Relaxed structures: Zn3V2O8

In Zn3V2O8, one Zn atom in 6 (site 1 of 2) was replaced by Cu, Cd or In. All runs used one cell of 26 atoms, in which the atoms and the lattice relaxed.

Zn3V2O8 (Cmce), relaxed in PBE0:
{"group": "Cmce", "cell": {"a": 6.098, "b": 11.545, "c": 8.253}, "sites": [["O", "8f", 0, 0.0011, 0.245], ["O", "8f", 0, 0.2492, 0.2747], ["O", "16g", 0.2241, 0.1178, 0.4972], ["V", "8f", 0, 0.1218, 0.3796], ["Zn", "4a", 0, 0, 0], ["Zn", "8e", 0.25, 0.1369, 0.75]]}

Cu substituting for Zn (site 1 of 2) in Zn3V2O8 (Cmce), 1 in 6, spin-polarized, relaxed in r2SCAN:
{"group": "P-1", "cell": {"a": 6.112, "b": 6.451, "c": 8.16, "alpha": 89.88, "beta": 89.59, "gamma": 63.7}, "sites": [["Cu", "1h", 0.5, 0.5, 0.5], ["O", "2i", 0.003, 0.5007, 0.7562], ["O", "2i", 0.0793, 0.7475, 0.4986], ["O", "2i", 0.1561, 0.7347, 0.9998], ["O", "2i", 0.2488, 0.0011, 0.2277], ["O", "2i", 0.2569, 0.0001, 0.7298], ["O", "2i", 0.3609, 0.2742, 0.5016], ["O", "2i", 0.3934, 0.264, 0.9967], ["O", "2i", 0.4946, 0.503, 0.2606], ["V", "2i", 0.1373, 0.256, 0.6222], ["V", "2i", 0.375, 0.7448, 0.122], ["Zn", "1c", 0, 0.5, 0], ["Zn", "2i", 0.111, 0.7783, 0.7475], ["Zn", "2i", 0.3862, 0.2301, 0.2498]]}

Cu substituting for Zn (site 1 of 2) in Zn3V2O8 (Cmce), 1 in 6, spin-polarized, relaxed in PBEsol:
{"group": "P-1", "cell": {"a": 6.102, "b": 6.436, "c": 8.152, "alpha": 89.89, "beta": 89.57, "gamma": 63.76}, "sites": [["Cu", "1h", 0.5, 0.5, 0.5], ["O", "2i", 0.0021, 0.5018, 0.7565], ["O", "2i", 0.078, 0.7473, 0.499], ["O", "2i", 0.1555, 0.7345, 0.9991], ["O", "2i", 0.2481, 0.0016, 0.2277], ["O", "2i", 0.2577, 0.9998, 0.7298], ["O", "2i", 0.3629, 0.275, 0.5014], ["O", "2i", 0.3929, 0.2644, 0.997], ["O", "2i", 0.4949, 0.5028, 0.2611], ["V", "2i", 0.1383, 0.2568, 0.6222], ["V", "2i", 0.3749, 0.7442, 0.1218], ["Zn", "1c", 0, 0.5, 0], ["Zn", "2i", 0.1116, 0.7782, 0.747], ["Zn", "2i", 0.3858, 0.2301, 0.2496]]}

Cu substituting for Zn (site 1 of 2) in Zn3V2O8 (Cmce), 1 in 6, spin-polarized, relaxed in PBE0:
{"group": "P-1", "cell": {"a": 6.18, "b": 6.438, "c": 8.167, "alpha": 89.87, "beta": 89.57, "gamma": 64.03}, "sites": [["Cu", "1h", 0.5, 0.5, 0.5], ["O", "2i", 0.0077, 0.498, 0.7568], ["O", "2i", 0.0728, 0.7471, 0.4976], ["O", "2i", 0.1598, 0.7337, 0.0004], ["O", "2i", 0.2505, 0.0006, 0.2248], ["O", "2i", 0.2557, 0.0008, 0.7266], ["O", "2i", 0.3564, 0.2759, 0.5024], ["O", "2i", 0.3997, 0.2644, 0.9951], ["O", "2i", 0.4888, 0.5061, 0.2608], ["V", "2i", 0.1382, 0.257, 0.6221], ["V", "2i", 0.374, 0.7439, 0.1219], ["Zn", "1c", 0, 0.5, 0], ["Zn", "2i", 0.1055, 0.7824, 0.7481], ["Zn", "2i", 0.3903, 0.2279, 0.2497]]}

Cu substituting for Zn (site 1 of 2) in Zn3V2O8 (Cmce), 1 in 6, spin-polarized, relaxed in HSE06:
{"group": "P-1", "cell": {"a": 6.187, "b": 6.438, "c": 8.169, "alpha": 89.87, "beta": 89.57, "gamma": 64.09}, "sites": [["Cu", "1h", 0.5, 0.5, 0.5], ["O", "2i", 0.0081, 0.4978, 0.7569], ["O", "2i", 0.0724, 0.7471, 0.4976], ["O", "2i", 0.1598, 0.7337, 0.0003], ["O", "2i", 0.2506, 0.0006, 0.2246], ["O", "2i", 0.2556, 0.0007, 0.7264], ["O", "2i", 0.3564, 0.276, 0.5023], ["O", "2i", 0.4001, 0.2645, 0.9951], ["O", "2i", 0.4882, 0.5064, 0.2609], ["V", "2i", 0.1383, 0.257, 0.6221], ["V", "2i", 0.3738, 0.7439, 0.1218], ["Zn", "1c", 0, 0.5, 0], ["Zn", "2i", 0.105, 0.7827, 0.7481], ["Zn", "2i", 0.3908, 0.2277, 0.2496]]}

Cd substituting for Zn (site 1 of 2) in Zn3V2O8 (Cmce), 1 in 6, relaxed in r2SCAN:
{"group": "C2/m", "cell": {"a": 11.514, "b": 6.173, "c": 8.367, "beta": 90.26}, "sites": [["Cd", "2a", 0, 0, 0], ["O", "4i", 0.0014, 0, 0.7372], ["O", "4i", 0.0017, 0.5, 0.7445], ["O", "4i", 0.2455, 0, 0.2251], ["O", "4i", 0.2495, 0, 0.7249], ["O", "8j", 0.1198, 0.2294, 0.499], ["O", "8j", 0.1235, 0.2835, 0.0012], ["V", "4i", 0.1237, 0, 0.6119], ["V", "4i", 0.1252, 0.5, 0.8787], ["Zn", "2d", 0, 0.5, 0.5], ["Zn", "8j", 0.1372, 0.2539, 0.254]]}

Cd substituting for Zn (site 1 of 2) in Zn3V2O8 (Cmce), 1 in 6, relaxed in PBEsol:
{"group": "C2/m", "cell": {"a": 11.493, "b": 6.158, "c": 8.359, "beta": 90.22}, "sites": [["Cd", "2a", 0, 0, 0], ["O", "4i", 0.0009, 0, 0.7378], ["O", "4i", 0.0013, 0.5, 0.7443], ["O", "4i", 0.2455, 0, 0.2251], ["O", "4i", 0.2497, 0, 0.7247], ["O", "8j", 0.1195, 0.2299, 0.4988], ["O", "8j", 0.1235, 0.2829, 0.0017], ["V", "4i", 0.1234, 0, 0.612], ["V", "4i", 0.1248, 0.5, 0.8788], ["Zn", "2d", 0, 0.5, 0.5], ["Zn", "8j", 0.137, 0.2537, 0.2539]]}

Cd substituting for Zn (site 1 of 2) in Zn3V2O8 (Cmce), 1 in 6, relaxed in PBE0:
{"group": "C2/m", "cell": {"a": 11.52, "b": 6.212, "c": 8.385, "beta": 90.32}, "sites": [["Cd", "2a", 0, 0, 0], ["O", "4i", 0.0025, 0.5, 0.7441], ["O", "4i", 0.0027, 0, 0.7382], ["O", "4i", 0.246, 0, 0.2221], ["O", "4i", 0.2493, 0, 0.7221], ["O", "8j", 0.1193, 0.2247, 0.5], ["O", "8j", 0.1224, 0.2866, 0.9993], ["V", "4i", 0.1232, 0, 0.6123], ["V", "4i", 0.1245, 0.5, 0.8788], ["Zn", "2d", 0, 0.5, 0.5], ["Zn", "8j", 0.1381, 0.2536, 0.2544]]}

Cd substituting for Zn (site 1 of 2) in Zn3V2O8 (Cmce), 1 in 6, relaxed in HSE06:
{"group": "C2/m", "cell": {"a": 11.525, "b": 6.216, "c": 8.388, "beta": 90.32}, "sites": [["Cd", "2a", 0, 0, 0], ["O", "4i", 0.0025, 0.5, 0.744], ["O", "4i", 0.0028, 0, 0.7383], ["O", "4i", 0.246, 0, 0.2219], ["O", "4i", 0.2494, 0, 0.7219], ["O", "8j", 0.1193, 0.2246, 0.5], ["O", "8j", 0.1223, 0.2867, 0.9993], ["V", "4i", 0.1232, 0, 0.6123], ["V", "4i", 0.1245, 0.5, 0.8788], ["Zn", "2d", 0, 0.5, 0.5], ["Zn", "8j", 0.1381, 0.2536, 0.2544]]}

In substituting for Zn (site 1 of 2) in Zn3V2O8 (Cmce), 1 in 6, spin-polarized, relaxed in r2SCAN:
{"group": "C2/m", "cell": {"a": 11.568, "b": 6.093, "c": 8.383, "beta": 90.04}, "sites": [["In", "2a", 0, 0, 0], ["O", "4i", 0.0002, 0.5, 0.2564], ["O", "4i", 0.0003, 0, 0.2549], ["O", "4i", 0.2477, 0, 0.2745], ["O", "4i", 0.2481, 0, 0.7707], ["O", "8j", 0.1191, 0.2291, 0.5008], ["O", "8j", 0.1205, 0.2715, 0.9978], ["V", "4i", 0.123, 0, 0.3861], ["V", "4i", 0.1243, 0.5, 0.1219], ["Zn", "2d", 0, 0.5, 0.5], ["Zn", "8j", 0.1378, 0.2547, 0.7465]]}

In substituting for Zn (site 1 of 2) in Zn3V2O8 (Cmce), 1 in 6, spin-polarized, relaxed in PBEsol:
{"group": "C2/m", "cell": {"a": 11.541, "b": 6.096, "c": 8.37, "beta": 90.11}, "sites": [["In", "2a", 0, 0, 0], ["O", "4i", 0.0007, 0.5, 0.7454], ["O", "4i", 0.0008, 0, 0.2556], ["O", "4i", 0.2477, 0, 0.7273], ["O", "4i", 0.2478, 0, 0.2276], ["O", "8j", 0.1188, 0.2309, 0.4992], ["O", "8j", 0.1213, 0.2732, 0.0019], ["V", "4i", 0.1226, 0, 0.6134], ["V", "4i", 0.1242, 0.5, 0.8788], ["Zn", "2d", 0, 0.5, 0.5], ["Zn", "8j", 0.1383, 0.2545, 0.2549]]}

In substituting for Zn (site 1 of 2) in Zn3V2O8 (Cmce), 1 in 6, spin-polarized, relaxed in PBE0:
{"group": "C2/m", "cell": {"a": 11.572, "b": 6.118, "c": 8.4, "beta": 90.11}, "sites": [["In", "2a", 0, 0, 0], ["O", "4i", 0.0003, 0.5, 0.2574], ["O", "4i", 0.0014, 0, 0.2542], ["O", "4i", 0.2472, 0, 0.2774], ["O", "4i", 0.2489, 0, 0.7733], ["O", "8j", 0.1188, 0.2732, 0.999], ["O", "8j", 0.1188, 0.2245, 0.4996], ["V", "4i", 0.1225, 0, 0.3858], ["V", "4i", 0.1233, 0.5, 0.1217], ["Zn", "2d", 0, 0.5, 0.5], ["Zn", "8j", 0.1385, 0.2547, 0.7476]]}

In substituting for Zn (site 1 of 2) in Zn3V2O8 (Cmce), 1 in 6, spin-polarized, relaxed in HSE06:
{"group": "C2/m", "cell": {"a": 11.577, "b": 6.12, "c": 8.404, "beta": 90.1}, "sites": [["In", "2a", 0, 0, 0], ["O", "4i", 0.0004, 0.5, 0.2575], ["O", "4i", 0.0014, 0, 0.2541], ["O", "4i", 0.2472, 0, 0.2775], ["O", "4i", 0.2489, 0, 0.7735], ["O", "8j", 0.1187, 0.2244, 0.4996], ["O", "8j", 0.1187, 0.2733, 0.9991], ["V", "4i", 0.1225, 0, 0.3857], ["V", "4i", 0.1233, 0.5, 0.1217], ["Zn", "2d", 0, 0.5, 0.5], ["Zn", "8j", 0.1385, 0.2546, 0.7476]]}
